Relaxed structures: NbBSi2

Films of NbBSi2 with (11-20) faces were cut to different thicknesses. Each has the bulk's composition, and bare surfaces. Indices refer to the conventional cell of the ordered crystal (R3m). The in-plane lattice was held at the bulk's, and all atoms relaxed.

The (11-20) surface of NbBSi2 (R3m), 4.7 Å film, relaxed in PBEsol (GPAW):
12
Lattice="6.717 0.0024 0 -1.4502 5.2041 0 0 0 16.1201" pbc="T T F"
Si 2.395 3.413 6.122
Si 5.065 0.39 6.755
Nb -0.142 2.797 6.774
B 1.092 4.645 7.057
Nb 0.77 0.28 8.06
Si 3.179 1.108 8.06
B 1.811 2.599 8.06
Si 4.346 3.458 8.06
B 1.092 4.645 9.063
Nb -0.142 2.797 9.346
Si 5.065 0.39 9.365
Si 2.395 3.413 9.998

The (11-20) surface of NbBSi2 (R3m), 6.2 Å film, relaxed in PBEsol (GPAW):
16
Lattice="6.717 0.0024 0 -1.4502 5.2041 0 0 0 17.6801" pbc="T T F"
Si 2.351 3.271 6.157
Nb -0.016 2.69 6.547
B 0.993 4.55 6.875
Si 4.407 3.553 7.187
Si 5.222 1.168 7.839
B 1.684 2.233 7.911
Nb 0.731 0.032 8.08
Si 3.061 0.724 8.143
Si 2.336 3.326 9.537
Nb 0.006 2.634 9.6
Si 4.497 3.77 9.841
B 0.959 4.835 9.769
Si 5.132 0.951 10.493
B 1.718 1.948 10.805
Nb 0.709 0.088 11.134
Si 3.076 0.669 11.523

The (11-20) surface of NbBSi2 (R3m), 7.8 Å film, relaxed in PBEsol (GPAW):
20
Lattice="6.717 0.0024 0 -1.4502 5.2041 0 0 0 19.2402" pbc="T T F"
Si 2.321 3.479 6.16
Nb -0.087 2.735 6.659
B 0.776 4.716 6.733
Si 5.159 0.235 6.808
Si 3.147 0.934 7.931
B 1.685 2.396 7.969
Nb 0.756 0.24 8.138
Si 4.534 3.257 8.113
Si 5.135 0.818 9.62
Nb 0.074 2.875 9.62
Si 2.502 3.469 9.62
B 1.067 5.012 9.62
Nb 0.756 0.24 11.102
Si 4.534 3.257 11.127
Si 3.147 0.934 11.309
B 1.685 2.396 11.272
Si 5.159 0.235 12.432
B 0.776 4.716 12.507
Nb -0.087 2.735 12.581
Si 2.321 3.479 13.08
